Crystal record: NbRu2RhAl2 (P4mm)

The starting structure is that of RuAl (Pm-3m), with 1/3 of the Ru replaced by Rh and 1/3 of the Al replaced by Nb in one ordered arrangement.

Structure relaxed by r2SCAN in the program VASP. Also run on that structure: the hybrid HSE06 (VASP). Relaxed separately: PBEsol (VASP) and the machine-learned potential PET-OMat-S.

Computing times, on virtual CPUs of a shared Intel Xeon server
Method | k-points | One run
r2SCAN (VASP) | 12×12×4 | not given
r2SCAN (GPAW) | 12×12×4 | 3.5 min on 8 CPUs
PBEsol (VASP) | 12×12×4 | not given
r2SCAN+rVV10 (VASP) | 12×12×4 | not given
HSE06 (VASP) | 10×10×4 | not given
PET-OMat-S | n/a | under 1 s on 1 CPU
One run is the wall time to compute the 6-atom cell from scratch, at fixed geometry with those k-points, plus any analysis of its bands, orbitals and charges, which differs between methods. HSE06 (VASP) takes its exact exchange from every second k-point along each axis.

HSE06 tends to make a metal's bands too wide and its moments too large, so a GGA is often nearer to measurement. The density of states is a broadened average over interpolated bands, and can be 20% or more from the value at the Fermi level itself.

Tetragonal, P4mm (No. 99), with a = 3.061 Å, c = 9.096 Å
Al 1a (0, 0, 0.347), 1a (0, 0, 0.652)
Nb 1a (0, 0, 0.007)
Ru 1b (1/2, 1/2, 0.172), 1b (1/2, 1/2, 0.499)
Rh 1b (1/2, 1/2, 0.823)

Method | Formation energy (eV/atom) | Volume per atom (Å³) | Bulk modulus (GPa) | Density of states at E_F (states/eV per atom)
r2SCAN | −0.735 | 14.21 | n/a | 0.45
HSE06 | n/a | n/a | n/a | 0.27
PBEsol | −0.650 | 14.02 | n/a | 0.50
PET-OMat-S | −0.646 | 14.51 | 197 | n/a

It has no band gap in r2SCAN, and the states at the Fermi level are mainly Nb d, Ru d and Rh d. It has none in HSE06 either.

At 0 K, PET-OMat-S finds no imaginary vibration in a supercell of 24 atoms.